Relaxed structures: GeSi7

The amount of As in strained GeSi7 was varied, by putting it in place of one Ge atom in cells of 56 and 32 atoms. In each cell the atoms and the lattice normal to the strained plane relaxed.

GeSi7 (R-3m), under +0.8% of biaxial strain in the (0001) plane ({111} on the underlying cubic axes), relaxed in r2SCAN+D3(BJ) (VASP):
{"group": "R-3m", "cell": {"a": 4.953, "c": 24.567}, "sites": [["Ge", "3b", 0, 0, 0.5], ["Si", "3a", 0, 0, 0], ["Si", "18h", 0.0003, 0.5001, 0.2528]]}

GeSi7 (R-3m), under +0.8% of biaxial strain in the (0001) plane ({111} on the underlying cubic axes), relaxed in mBEEF (VASP):
{"group": "R-3m", "cell": {"a": 4.953, "c": 24.683}, "sites": [["Ge", "3b", 0, 0, 0.5], ["Si", "3a", 0, 0, 0], ["Si", "18h", 0.0011, 0.5006, 0.2533]]}

As substituting for Ge in GeSi7 (R-3m), under +0.8% of biaxial strain in the (0001) plane ({111} on the underlying cubic axes), 14.3% As, relaxed in PBEsol (VASP):
{"group": "R-3", "cell": {"a": 13.105, "c": 24.826}, "sites": [["As", "3a", 0, 0, 0], ["Ge", "18f", 0.0473, 0.2379, 0.6668], ["Si", "3b", 0, 0, 0.5], ["Si", "18f", 0.0012, 0.5015, 0.7526], ["Si", "18f", 0.0237, 0.1187, 0.0865], ["Si", "18f", 0.024, 0.6189, 0.0855], ["Si", "18f", 0.0244, 0.1194, 0.5807], ["Si", "18f", 0.0245, 0.6182, 0.5805], ["Si", "18f", 0.0485, 0.2398, 0.167], ["Si", "18f", 0.0711, 0.8565, 0.2474], ["Si", "18f", 0.0717, 0.8574, 0.7533]]}

As substituting for Ge in GeSi7 (R-3m), under +0.8% of biaxial strain in the (0001) plane ({111} on the underlying cubic axes), 14.3% As, relaxed in r2SCAN+D3(BJ) (VASP):
{"group": "R-3", "cell": {"a": 13.105, "c": 24.604}, "sites": [["As", "3a", 0, 0, 0], ["Ge", "18f", 0.047, 0.2379, 0.6667], ["Si", "3b", 0, 0, 0.5], ["Si", "18f", 0.0014, 0.5017, 0.7527], ["Si", "18f", 0.0239, 0.1188, 0.0865], ["Si", "18f", 0.0239, 0.6189, 0.0856], ["Si", "18f", 0.0244, 0.1194, 0.5807], ["Si", "18f", 0.0247, 0.6181, 0.5804], ["Si", "18f", 0.0485, 0.2398, 0.167], ["Si", "18f", 0.0711, 0.8566, 0.2474], ["Si", "18f", 0.0718, 0.8573, 0.7534]]}

As substituting for Ge in GeSi7 (R-3m), under +0.8% of biaxial strain in the (0001) plane ({111} on the underlying cubic axes), 25% As, relaxed in PBEsol (VASP):
{"group": "R-3m", "cell": {"a": 9.907, "c": 24.835}, "sites": [["As", "3a", 0, 0, 0], ["Ge", "9e", 0, 0.5, 0], ["Si", "3b", 0, 0, 0.5], ["Si", "9d", 0, 0.5, 0.5], ["Si", "18h", 0.083, 0.1661, 0.9138], ["Si", "18h", 0.0835, 0.167, 0.4195], ["Si", "36i", 0.0001, 0.2512, 0.7526]]}

As substituting for Ge in GeSi7 (R-3m), under +0.8% of biaxial strain in the (0001) plane ({111} on the underlying cubic axes), 25% As, relaxed in r2SCAN+D3(BJ) (VASP):
{"group": "R-3m", "cell": {"a": 9.907, "c": 24.607}, "sites": [["As", "3a", 0, 0, 0], ["Ge", "9e", 0, 0.5, 0], ["Si", "3b", 0, 0, 0.5], ["Si", "9d", 0, 0.5, 0.5], ["Si", "18h", 0.083, 0.166, 0.9136], ["Si", "18h", 0.0835, 0.167, 0.4196], ["Si", "36i", 0.0003, 0.2518, 0.7525]]}

As substituting for Ge in GeSi7 (R-3m), under +0.8% of biaxial strain in the (0001) plane ({111} on the underlying cubic axes), 25% As, relaxed in mBEEF (VASP):
{"group": "R-3m", "cell": {"a": 9.907, "c": 24.684}, "sites": [["As", "3a", 0, 0, 0], ["Ge", "9e", 0, 0.5, 0], ["Si", "3b", 0, 0, 0.5], ["Si", "9d", 0, 0.5, 0.5], ["Si", "18h", 0.0827, 0.1655, 0.9136], ["Si", "18h", 0.0837, 0.1674, 0.4202], ["Si", "36i", 0.0002, 0.2523, 0.2468]]}
